Relaxed structures: TiHf2NbTe8

In TiHf2NbTe8, one Te atom in 16 (site 8 of 8) was replaced by P, Se or Br. All runs used one cell of 24 atoms, in which the atoms and the lattice relaxed.

TiHf2NbTe8 (P1), relaxed in r2SCAN+D3(BJ) (VASP):
24
Lattice="-0.0015 7.6767 -0.0007 1.5935 -3.8381 -6.4697 -13.8497 1.9218 0.0306" pbc="T T T"
Te -7.152 0.001 -6.375
Te -7.153 3.84 -6.376
Te -10.796 0.003 -4.963
Te -10.797 3.841 -4.964
Te -0.67 0 -4.775
Hf -5.724 1.921 -4.831
Te -0.671 3.838 -4.775
Hf -5.725 5.759 -4.832
Te -4.298 0.002 -3.283
Te -4.299 3.84 -3.284
Hf 0.792 -1.919 -3.241
Hf 0.791 1.919 -3.241
Te -7.937 1.92 -3.045
Te -7.938 5.759 -3.045
Te -11.598 1.922 -1.679
Te -11.599 5.761 -1.68
Ti -6.532 3.84 -1.602
Ti -6.533 7.678 -1.602
Te -1.453 1.919 -1.473
Te -1.454 5.757 -1.473
Te -5.122 1.921 -0.165
Te -5.123 5.759 -0.166
Nb -13.847 1.922 0.03
Nb -13.847 5.76 0.03

TiHf2NbTe8 (P1), relaxed in rev-vdW-DF2 (VASP):
24
Lattice="-0.0046 7.6168 -0.0005 1.5819 -3.8089 -6.423 -13.703 1.9124 0.0385" pbc="T T T"
Nb -12.117 -1.896 -6.383
Nb -12.12 1.912 -6.383
Te -7.122 0.003 -6.337
Te -7.124 3.811 -6.337
Te -10.629 0.008 -4.908
Te -10.631 3.817 -4.909
Te -0.71 -0.001 -4.754
Hf -5.66 1.908 -4.791
Te -0.713 3.807 -4.754
Hf -5.662 5.717 -4.791
Hf 0.785 -1.905 -3.22
Te -4.199 0.004 -3.241
Hf 0.783 1.904 -3.22
Te -4.201 3.813 -3.241
Te -7.902 1.908 -3.029
Te -7.904 5.716 -3.029
Te -11.428 1.913 -1.648
Ti -6.464 3.812 -1.587
Te -11.43 5.722 -1.649
Ti -6.467 7.62 -1.587
Te -1.483 1.903 -1.471
Te -1.486 5.712 -1.471
Te -5.02 1.909 -0.153
Te -5.023 5.717 -0.153

P substituting for Te (site 8 of 8) in TiHf2NbTe8 (P1), 1 in 16, relaxed in r2SCAN+D3(BJ) (VASP):
24
Lattice="-0.0016 7.6449 -0.0005 1.5945 -3.8224 -6.4589 -13.7415 1.914 0.0588" pbc="T T T"
Te -7.13 0.016 -6.362
Te -7.132 3.808 -6.363
Nb -12.093 5.734 -6.35
Te -10.649 0.006 -4.922
Te -10.652 3.821 -4.92
Hf -5.686 1.912 -4.811
Te -0.632 3.824 -4.789
Hf -5.713 5.736 -4.811
Te -0.569 -0.002 -4.722
Te -4.267 -0.006 -3.266
Te -4.265 3.831 -3.262
Hf -12.895 3.877 -3.112
Hf -12.891 7.597 -3.114
Te -7.897 1.914 -3.025
Te -7.927 5.734 -3.021
P -11.825 5.735 -1.712
Te -11.443 1.916 -1.647
Ti -6.495 3.823 -1.58
Ti -6.497 7.646 -1.581
Te -1.433 1.908 -1.453
Te -1.431 5.738 -1.455
Te -5.099 1.912 -0.141
Nb -13.567 5.738 -0.123
Te -5.081 5.737 -0.146

P substituting for Te (site 8 of 8) in TiHf2NbTe8 (P1), 1 in 16, relaxed in rev-vdW-DF2 (VASP):
24
Lattice="-0.0016 7.585 -0.0002 1.5785 -3.7926 -6.4041 -13.6098 1.899 0.0567" pbc="T T T"
Te -7.11 0.018 -6.326
Te -7.112 3.775 -6.327
Nb -11.987 5.689 -6.305
Te -10.505 0.006 -4.868
Te -10.507 3.793 -4.867
Hf -5.627 1.897 -4.773
Te -0.683 3.794 -4.753
Hf -5.658 5.691 -4.775
Te -0.602 -0.002 -4.698
Te -4.171 -0.007 -3.23
Te -4.172 3.801 -3.224
Hf -12.77 3.857 -3.083
Hf -12.767 7.528 -3.085
Te -7.867 1.898 -3.013
Te -7.899 5.689 -3.009
P -11.655 5.691 -1.676
Te -11.295 1.901 -1.619
Ti -6.431 3.795 -1.572
Ti -6.43 7.585 -1.573
Te -1.468 1.892 -1.451
Te -1.466 5.695 -1.453
Te -4.999 1.897 -0.136
Nb -13.453 5.693 -0.104
Te -4.981 5.691 -0.14

P substituting for Te (site 8 of 8) in TiHf2NbTe8 (P1), 1 in 16, relaxed in SCAN+rVV10 (VASP):
24
Lattice="0.0016 7.5861 -0.0023 1.585 -3.7907 -6.4084 -13.8971 1.8935 0.0023" pbc="T T T"
Nb -12.257 5.687 -6.375
Te -7.239 0.02 -6.332
Te -7.237 3.784 -6.334
Te -10.794 -0.003 -4.952
Te -10.796 3.788 -4.955
Hf -5.775 1.885 -4.784
Te -0.64 3.794 -4.777
Hf -5.801 5.681 -4.787
Te -0.571 -0.003 -4.714
Te -4.347 -0.003 -3.243
Hf -13.036 3.843 -3.163
Te -4.345 3.805 -3.24
Hf -13.033 7.53 -3.159
Te -7.999 1.895 -3.023
Te -8.026 5.685 -3.019
P -11.961 5.681 -1.77
Te -11.584 1.894 -1.701
Ti -6.587 0.02 -1.57
Ti -6.586 3.815 -1.57
Te -1.436 1.889 -1.475
Te -1.432 5.69 -1.475
Nb -13.724 5.679 -0.19
Te -5.165 1.893 -0.142
Te -5.148 5.688 -0.148

Se substituting for Te (site 8 of 8) in TiHf2NbTe8 (P1), 1 in 16, relaxed in r2SCAN+D3(BJ) (VASP):
24
Lattice="-0.0016 7.6444 -0.0007 1.5911 -3.8219 -6.4437 -13.8194 1.9139 0.0321" pbc="T T T"
Nb -12.191 -1.907 -6.402
Te -7.159 0.01 -6.368
Te -7.161 3.814 -6.366
Te -10.736 0.015 -4.93
Te -10.74 3.815 -4.93
Hf -5.716 1.914 -4.822
Te -0.654 3.823 -4.753
Hf -5.737 5.733 -4.822
Te -0.616 -0.001 -4.739
Te -4.292 -0.003 -3.276
Te -4.29 3.829 -3.278
Hf -12.983 7.606 -3.15
Hf -12.985 3.867 -3.149
Te -7.928 1.912 -3.041
Te -7.949 5.735 -3.037
Te -11.53 1.915 -1.657
Se -11.791 5.736 -1.723
Ti -6.52 -0.001 -1.603
Ti -6.523 3.825 -1.597
Te -1.447 1.9 -1.462
Te -1.444 5.744 -1.463
Te -5.117 1.914 -0.163
Te -5.103 5.733 -0.166
Nb -13.788 5.736 0.014

Se substituting for Te (site 8 of 8) in TiHf2NbTe8 (P1), 1 in 16, relaxed in rev-vdW-DF2 (VASP):
24
Lattice="-0.0032 7.5833 -0.0007 1.5783 -3.7917 -6.3939 -13.6948 1.9014 0.0337" pbc="T T T"
Te -7.142 0.013 -6.331
Te -7.145 3.782 -6.331
Nb -12.083 5.692 -6.349
Te -10.594 0.016 -4.881
Te -10.597 3.788 -4.88
Hf -5.682 -1.894 -4.783
Hf -5.662 1.899 -4.781
Te -0.657 -0.002 -4.713
Te -0.696 3.792 -4.73
Te -4.203 -0.002 -3.236
Te -4.202 3.8 -3.236
Hf -12.869 3.839 -3.125
Hf -12.869 7.548 -3.126
Te -7.905 1.898 -3.027
Te -7.927 5.69 -3.022
Se -11.632 5.693 -1.691
Ti -6.46 0.003 -1.589
Te -11.383 1.903 -1.633
Ti -6.465 3.794 -1.587
Te -1.477 1.886 -1.459
Te -1.477 5.697 -1.461
Te -5.023 1.9 -0.152
Te -5.012 5.69 -0.156
Nb -13.663 5.695 0.014

Br substituting for Te (site 8 of 8) in TiHf2NbTe8 (P1), 1 in 16, relaxed in r2SCAN+D3(BJ) (VASP):
24
Lattice="0.0001 7.6622 -0.0008 1.6008 -3.8304 -6.4583 -13.8485 1.9153 0.0477" pbc="T T T"
Te -7.141 0.008 -6.371
Nb 1.547 0.002 -6.354
Te -7.144 3.825 -6.368
Nb -12.245 5.746 -6.374
Te -10.758 0.013 -4.937
Te -10.758 3.819 -4.936
Hf -5.724 -1.917 -4.823
Te -0.703 -0.001 -4.751
Hf -5.707 1.919 -4.819
Te -0.651 3.832 -4.744
Te -4.291 -0.004 -3.269
Te -4.287 3.836 -3.275
Hf -13.027 0.035 -3.214
Hf -13.028 3.796 -3.215
Te -7.922 1.915 -3.037
Te -7.934 5.748 -3.032
Te -11.574 1.916 -1.658
Br -11.784 5.747 -1.728
Ti -6.518 0.001 -1.601
Ti -6.516 3.829 -1.591
Te -1.418 1.922 -1.471
Te -1.417 5.74 -1.472
Te -5.114 1.916 -0.151
Te -5.105 5.746 -0.156

Br substituting for Te (site 8 of 8) in TiHf2NbTe8 (P1), 1 in 16, relaxed in rev-vdW-DF2 (VASP):
24
Lattice="0.001 7.5822 -0.0015 1.5845 -3.7896 -6.3892 -13.8133 1.8937 0.0217" pbc="T T T"
Te -7.176 0.009 -6.332
Nb 1.542 0.003 -6.298
Te -7.178 3.784 -6.331
Nb -12.216 5.685 -6.347
Te -10.7 0.012 -4.89
Te -10.7 3.778 -4.889
Hf -5.719 -1.896 -4.782
Hf -5.699 1.898 -4.779
Te -0.749 0 -4.721
Te -0.7 3.792 -4.709
Hf -13.005 0.03 -3.209
Te -4.241 -0.005 -3.23
Hf -13.006 3.757 -3.211
Te -4.237 3.796 -3.235
Te -7.948 1.895 -3.03
Te -7.962 5.687 -3.024
Br -11.731 5.685 -1.712
Ti -6.503 0.001 -1.594
Te -11.506 1.895 -1.649
Ti -6.5 3.788 -1.589
Te -1.463 1.899 -1.463
Te -1.461 5.683 -1.465
Te -5.059 1.895 -0.15
Te -5.049 5.686 -0.156

Br substituting for Te (site 8 of 8) in TiHf2NbTe8 (P1), 1 in 16, relaxed in SCAN+rVV10 (VASP):
24
Lattice="0.0018 7.5933 -0.002 1.5868 -3.7946 -6.3951 -13.9939 1.8951 -0.0177" pbc="T T T"
Te -7.238 0.014 -6.361
Nb -12.399 5.689 -6.383
Nb 1.544 -0.005 -6.288
Te -7.246 3.798 -6.349
Te -10.901 0.003 -4.934
Te -10.904 3.777 -4.934
Hf -5.806 -1.901 -4.814
Hf -5.791 1.911 -4.811
Te -0.727 -0.007 -4.71
Te -0.672 3.79 -4.698
Te -4.356 0.003 -3.265
Te -4.347 3.807 -3.278
Hf -13.183 0.027 -3.249
Hf -13.186 3.745 -3.246
Te -8.016 1.902 -3.054
Te -8.028 5.701 -3.05
Br -11.93 5.686 -1.765
Te -11.709 1.889 -1.691
Ti -6.593 0.009 -1.635
Ti -6.586 3.812 -1.598
Te -1.439 1.897 -1.456
Te -1.435 5.682 -1.459
Te -5.169 1.903 -0.179
Te -5.157 5.698 -0.181
